Computed properties of Li2Nb2Se3Te (P3m1)

This crystal was built from Li2Nb2Se3S (P3m1) by replacing S by Te.

Method
HSE06: hybrid DFT (our DFT code), gave the structure
r2SCAN: meta-GGA DFT (our DFT code), relaxed for itself
r2SCAN0+SOC: hybrid DFT (our DFT code), relaxed for itself
RPA@r2SCAN: random-phase approximation (VASP), at the HSE06 geometry

Computing times, on virtual CPUs of a shared Intel Xeon server
Method | k-points | One run
HSE06 (our DFT code) | 8×8×2 | 2.4 min on 2 CPUs
r2SCAN (our DFT code) | 8×8×2 | 65 s on 1 CPU
MS2 (VASP) | 8×8×2 | not given
MS-PBEl (VASP) | 8×8×2 | not given
r2SCAN0+SOC (our DFT code) | 6×6×2 | 3.8 min on 16 CPUs
RPA@r2SCAN (VASP) | n/a | not given
PBEsol+DMFT (w2dynamics) | 12×12×2 | not given
One run is the wall time to compute the 8-atom cell from scratch, at fixed geometry with those k-points, plus any analysis of its bands, orbitals and charges, which differs between methods. Semilocal runs correct the energies, forces and stresses of r2SCAN0+SOC (our DFT code) for a coarse k-mesh, and a single run's time leaves them out. The RPA's time for a cell covers about twenty starts of its program, on the primitive cell and several k-meshes, which count as one run. DMFT's k-points and times are for primitive cells, which can have fewer atoms, and one run covers its bands and all the iterations of its loop.

The RPA's numerical error is about 5 meV per atom in a crystal with a clear gap and 15 in one without, or at times three times that, so it doesn't resolve smaller differences. r2SCAN0 is a global hybrid on r2SCAN. r2SCAN0 typically makes a semiconductor's gap 0.7 eV too wide.

Structure
The crystal is trigonal (P3m1). Its primitive cell in extended XYZ format, in Å:
8
Lattice="3.5495 0 0 -1.7747 3.0739 0 0 0 13.9018" pbc="T T T"
Li 0 0 13.529
Li 0 0 6.832
Te 1.775 1.025 1.705
Se 0 2.049 8.606
Se 0 2.049 11.875
Se 1.775 1.025 5.177
Nb 0 0 3.551
Nb 0 0 10.237

Properties
Band gap (eV): HSE06 gives 0.94, r2SCAN gives 0.69, r2SCAN0+SOC gives 1.65
Formation energy (eV/atom): HSE06 gives −1.121, r2SCAN gives −1.111, RPA@r2SCAN gives −1.121
Volume per atom (Å³): HSE06 gives 18.96, r2SCAN gives 19.37, r2SCAN0+SOC gives 18.97
Harmonic-mean hole mass (m_e): r2SCAN gives 0.67
Highest TO phonon at Γ (cm⁻¹): HSE06 gives 391, r2SCAN gives 383

In HSE06 the gap is indirect. Dynamical mean-field theory (PBEsol+DMFT in w2dynamics; U = 3 eV and J = 0.48 eV on Nb d; a static U of 3 eV on Se p and 2 eV on Te p) describes the paramagnet at 600 K. Such results depend on U and J, and a gap is typically 0.6 eV off. The paramagnet is an insulator, whose states are 81% Nb d just below the gap and 70% just above. It has a gap of about 0.6 eV and no large unscreened d moment.

Stability
At 0 K, HSE06 finds no imaginary vibration at the zone centre.